Relaxed structures: SiP

In SiP, every Si atom was replaced by Ge or Sn. Each began in the structure of SiP, and the atoms and the lattice relaxed within its symmetry.

GeP (Cmc21), relaxed in r2SCAN+D3(BJ) (VASP):
{"group": "Cmc2_1", "cell": {"a": 3.617, "b": 21.264, "c": 13.568}, "sites": [["Ge", "4a", 0, 0.0596, 0.0006], ["Ge", "4a", 0, 0.1711, 0.9568], ["Ge", "4a", 0, 0.2017, 0.3811], ["Ge", "4a", 0, 0.2046, 0.5616], ["Ge", "4a", 0, 0.4323, 0.0769], ["Ge", "4a", 0, 0.4351, 0.8961], ["P", "4a", 0, 0.0005, 0.3531], ["P", "4a", 0, 0.1139, 0.6583], ["P", "4a", 0, 0.2311, 0.104], ["P", "4a", 0, 0.3095, 0.351], ["P", "4a", 0, 0.3445, 0.7996], ["P", "4a", 0, 0.4599, 0.6065]]}

GeP (Cmc21), relaxed in rev-vdW-DF2 (VASP):
{"group": "Cmc2_1", "cell": {"a": 3.651, "b": 21.486, "c": 13.41}, "sites": [["Ge", "4a", 0, 0.0595, 0.0007], ["Ge", "4a", 0, 0.1712, 0.9564], ["Ge", "4a", 0, 0.2016, 0.379], ["Ge", "4a", 0, 0.2041, 0.5635], ["Ge", "4a", 0, 0.4324, 0.0795], ["Ge", "4a", 0, 0.4348, 0.8946], ["P", "4a", 0, 0.0005, 0.3495], ["P", "4a", 0, 0.1137, 0.6639], ["P", "4a", 0, 0.2311, 0.1073], ["P", "4a", 0, 0.3095, 0.3474], ["P", "4a", 0, 0.3444, 0.7942], ["P", "4a", 0, 0.4597, 0.6099]]}

SnP (Cmc21), relaxed in r2SCAN+D3(BJ) (VASP):
{"group": "Cmc2_1", "cell": {"a": 3.905, "b": 23.508, "c": 13.774}, "sites": [["P", "4a", 0, 0.0001, 0.8437], ["P", "4a", 0, 0.1141, 0.6805], ["P", "4a", 0, 0.2337, 0.1126], ["P", "4a", 0, 0.3052, 0.3415], ["P", "4a", 0, 0.3473, 0.7782], ["P", "4a", 0, 0.4623, 0.6165], ["Sn", "4a", 0, 0.0577, 0.0028], ["Sn", "4a", 0, 0.1752, 0.9551], ["Sn", "4a", 0, 0.1983, 0.3662], ["Sn", "4a", 0, 0.2014, 0.572], ["Sn", "4a", 0, 0.4311, 0.0914], ["Sn", "4a", 0, 0.4351, 0.8851]]}

SnP (Cmc21), relaxed in rev-vdW-DF2 (VASP):
{"group": "Cmc2_1", "cell": {"a": 3.935, "b": 23.729, "c": 13.572}, "sites": [["P", "4a", 0, 0.0005, 0.8392], ["P", "4a", 0, 0.1137, 0.6873], ["P", "4a", 0, 0.2334, 0.1164], ["P", "4a", 0, 0.3056, 0.3368], ["P", "4a", 0, 0.3472, 0.7723], ["P", "4a", 0, 0.462, 0.6206], ["Sn", "4a", 0, 0.0577, 0.003], ["Sn", "4a", 0, 0.1752, 0.9544], ["Sn", "4a", 0, 0.1985, 0.3639], ["Sn", "4a", 0, 0.201, 0.5748], ["Sn", "4a", 0, 0.4312, 0.0942], ["Sn", "4a", 0, 0.435, 0.8827]]}

GeP (Cmc21), held on the lattice of SiP, relaxed in r2SCAN+D3(BJ) (VASP):
{"group": "Cmc2_1", "cell": {"a": 3.511, "b": 20.44, "c": 13.678}, "sites": [["Ge", "4a", 0, 0.0589, 0.0034], ["Ge", "4a", 0, 0.1698, 0.9544], ["Ge", "4a", 0, 0.2024, 0.3799], ["Ge", "4a", 0, 0.2059, 0.5597], ["Ge", "4a", 0, 0.4309, 0.0778], ["Ge", "4a", 0, 0.4344, 0.8978], ["P", "4a", 0, 0.0019, 0.8548], ["P", "4a", 0, 0.116, 0.6611], ["P", "4a", 0, 0.2268, 0.1025], ["P", "4a", 0, 0.3131, 0.3477], ["P", "4a", 0, 0.3445, 0.7964], ["P", "4a", 0, 0.4586, 0.6102]]}

GeP (Cmc21), held on the lattice of SiP, relaxed in rev-vdW-DF2 (VASP):
{"group": "Cmc2_1", "cell": {"a": 3.532, "b": 20.575, "c": 13.53}, "sites": [["Ge", "4a", 0, 0.059, 0.0036], ["Ge", "4a", 0, 0.1702, 0.9539], ["Ge", "4a", 0, 0.2022, 0.3779], ["Ge", "4a", 0, 0.2053, 0.5615], ["Ge", "4a", 0, 0.4311, 0.0802], ["Ge", "4a", 0, 0.4342, 0.8963], ["P", "4a", 0, 0.0023, 0.8514], ["P", "4a", 0, 0.1157, 0.6668], ["P", "4a", 0, 0.2268, 0.1056], ["P", "4a", 0, 0.3131, 0.3439], ["P", "4a", 0, 0.3446, 0.7909], ["P", "4a", 0, 0.4581, 0.6137]]}
